Relaxed structures: Ca6FeN5

One point defect at a time was put into Ca6FeN5: N interstitial; Cu interstitial. The perfect cell has 24 atoms. Its lattice was held, and the atoms relaxed.

A neutral N interstitial in Ca6FeN5 (P63/mcm), 24-atom cell, spin-polarized, relaxed in r2SCAN:
{"group": "P31m", "cell": {"a": 6.209, "c": 12.184}, "sites": [["Ca", "3c", 0, 0.3895, 0.3802], ["Ca", "3c", 0, 0.3952, 0.1152], ["Ca", "3c", 0, 0.5936, 0.622], ["Ca", "3c", 0, 0.6317, 0.889], ["Fe", "1a", 0, 0, 0.2235], ["Fe", "1a", 0, 0, 0.7417], ["N", "1a", 0, 0, 0.0814], ["N", "2b", "1/3", "2/3", 0.5026], ["N", "2b", "1/3", "2/3", 0], ["N", "3c", 0, 0.282, 0.7507], ["N", "3c", 0, 0.7242, 0.2658]]}

A neutral N interstitial in Ca6FeN5 (P63/mcm), 24-atom cell, spin-polarized, relaxed in PBEsol:
{"group": "P31m", "cell": {"a": 6.162, "c": 12.086}, "sites": [["Ca", "3c", 0, 0.3887, 0.3794], ["Ca", "3c", 0, 0.3975, 0.1153], ["Ca", "3c", 0, 0.5953, 0.621], ["Ca", "3c", 0, 0.6354, 0.8895], ["Fe", "1a", 0, 0, 0.2245], ["Fe", "1a", 0, 0, 0.7414], ["N", "1a", 0, 0, 0.0814], ["N", "2b", "1/3", "2/3", 0.5029], ["N", "2b", "1/3", "2/3", 0.9995], ["N", "3c", 0, 0.2814, 0.7504], ["N", "3c", 0, 0.7253, 0.2673]]}

A neutral Cu interstitial in Ca6FeN5 (P63/mcm), 24-atom cell, spin-polarized, relaxed in r2SCAN:
{"group": "P-31m", "cell": {"a": 6.209, "c": 12.184}, "sites": [["Ca", "6k", 0, 0.3941, 0.1179], ["Ca", "6k", 0, 0.3979, 0.381], ["Cu", "1a", 0, 0, 0], ["Fe", "2e", 0, 0, 0.2562], ["N", "2c", "1/3", "2/3", 0], ["N", "2d", "1/3", "2/3", 0.5], ["N", "6k", 0, 0.283, 0.7438]]}

A neutral Cu interstitial in Ca6FeN5 (P63/mcm), 24-atom cell, spin-polarized, relaxed in PBEsol:
{"group": "P-31m", "cell": {"a": 6.162, "c": 12.086}, "sites": [["Ca", "6k", 0, 0.394, 0.1181], ["Ca", "6k", 0, 0.3949, 0.3813], ["Cu", "1a", 0, 0, 0], ["Fe", "2e", 0, 0, 0.2551], ["N", "2c", "1/3", "2/3", 0], ["N", "2d", "1/3", "2/3", 0.5], ["N", "6k", 0, 0.283, 0.7438]]}
